Relaxed structures: CdZnSe2

Films of CdZnSe2 with (010) faces were cut to different thicknesses. Each has the bulk's composition, and bare surfaces. Indices refer to the conventional cell of the ordered crystal (Cm). The in-plane lattice was held at the bulk's, and all atoms relaxed.

The (010) surface of CdZnSe2 (Cm), 4.1 Å film, relaxed in PBEsol (VASP):
16
Lattice="13.5715 0.0005 0 -0.0706 7.1992 0 0 0 15.064" pbc="T T F"
Se 7.561 6.14 6.043
Se 11.187 1.277 6.085
Se 4.331 1.05 6.537
Se 1.032 5.952 6.596
Cd 9.97 6.332 6.941
Zn 6.65 0.843 7.092
Cd 13.43 0.907 7.296
Zn 3.234 6.298 7.465
Zn 10.055 2.699 7.599
Cd 6.609 4.507 7.768
Zn 13.401 4.443 7.972
Cd 3.22 2.732 8.123
Se 7.853 2.353 8.468
Se 11.081 4.649 8.527
Se 0.811 2.54 9.021
Se 4.366 4.876 8.979

The (010) surface of CdZnSe2 (Cm), 6.2 Å film, relaxed in PBEsol (VASP):
24
Lattice="13.5715 0.0005 0 -0.0706 7.1992 0 0 0 17.1281" pbc="T T F"
Se 4.372 1.178 6.325
Se 7.528 5.848 6.253
Se 10.945 1.509 6.368
Se 0.901 5.887 6.433
Cd 13.385 0.931 6.873
Cd 9.951 6.368 6.886
Zn 6.613 0.684 6.969
Zn 3.16 6.403 6.973
Se 7.715 2.189 8.564
Cd 3.566 2.311 8.564
Zn 10.302 2.342 8.564
Se 0.922 2.587 8.564
Se 11.17 4.742 8.564
Cd 6.887 4.764 8.564
Zn 0.139 4.947 8.564
Se 4.208 4.899 8.564
Zn 6.613 0.684 10.159
Zn 3.16 6.403 10.155
Cd 9.951 6.368 10.242
Cd 13.385 0.931 10.255
Se 0.901 5.887 10.695
Se 4.372 1.178 10.803
Se 10.945 1.509 10.761
Se 7.528 5.848 10.875

The (010) surface of CdZnSe2 (Cm), 8.3 Å film, relaxed in PBEsol (VASP):
32
Lattice="13.5715 0.0005 0 -0.0706 7.1992 0 0 0 19.1921" pbc="T T F"
Se 7.505 5.973 6.132
Se 10.956 1.449 6.278
Se 4.337 1.135 6.352
Se 0.908 5.871 6.504
Cd 9.906 6.368 6.938
Zn 6.591 0.74 7.024
Cd 13.325 0.863 7.03
Zn 3.129 6.409 7.15
Cd 6.814 4.802 8.346
Zn 10.221 2.384 8.379
Se 7.696 2.29 8.536
Cd 3.52 2.358 8.494
Se 11.149 4.702 8.506
Zn 0.09 4.832 8.529
Se 0.891 2.509 8.678
Se 4.184 4.913 8.719
Se 11.005 1.313 10.473
Se 7.641 6.109 10.514
Se 4.398 1.102 10.686
Zn 6.911 1.232 10.663
Se 0.875 5.89 10.656
Cd 10.27 5.958 10.698
Cd 0.063 1.202 10.846
Zn 3.4 5.983 10.813
Zn 9.95 2.809 12.042
Zn 13.341 4.34 12.168
Cd 6.504 4.462 12.162
Cd 3.156 2.768 12.254
Se 7.729 2.272 12.688
Se 11.087 4.735 12.84
Se 4.135 5.048 12.914
Se 0.755 2.374 13.06

The (010) surface of CdZnSe2 (Cm), 10.3 Å film, relaxed in PBEsol (VASP):
40
Lattice="13.5715 0.0005 0 -0.0706 7.1992 0 0 0 21.2561" pbc="T T F"
Se 7.471 5.911 6.205
Se 4.353 1.162 6.308
Se 10.875 1.456 6.371
Se 0.882 5.895 6.469
Cd 13.286 0.877 6.945
Zn 6.574 0.71 7.04
Cd 9.87 6.345 6.966
Zn 3.116 6.44 7.06
Cd 3.515 2.361 8.467
Zn 10.2 2.363 8.514
Se 0.89 2.569 8.513
Se 11.153 4.682 8.502
Cd 6.804 4.767 8.452
Zn 0.084 4.885 8.53
Se 7.679 2.249 8.582
Se 4.164 4.914 8.608
Se 4.389 1.095 10.628
Zn 6.872 1.128 10.628
Cd 0.055 1.279 10.628
Se 10.978 1.345 10.628
Se 0.857 5.964 10.628
Zn 3.353 6.015 10.628
Se 7.643 6.019 10.628
Cd 10.286 5.971 10.628
Se 4.164 4.914 12.649
Se 7.679 2.249 12.674
Zn 10.2 2.363 12.743
Se 0.89 2.569 12.743
Zn 0.084 4.885 12.726
Cd 3.515 2.361 12.789
Se 11.153 4.682 12.754
Cd 6.804 4.767 12.804
Zn 6.574 0.71 14.216
Zn 3.116 6.44 14.197
Cd 13.286 0.877 14.312
Cd 9.87 6.345 14.29
Se 0.882 5.895 14.787
Se 4.353 1.162 14.948
Se 10.875 1.456 14.885
Se 7.471 5.911 15.051
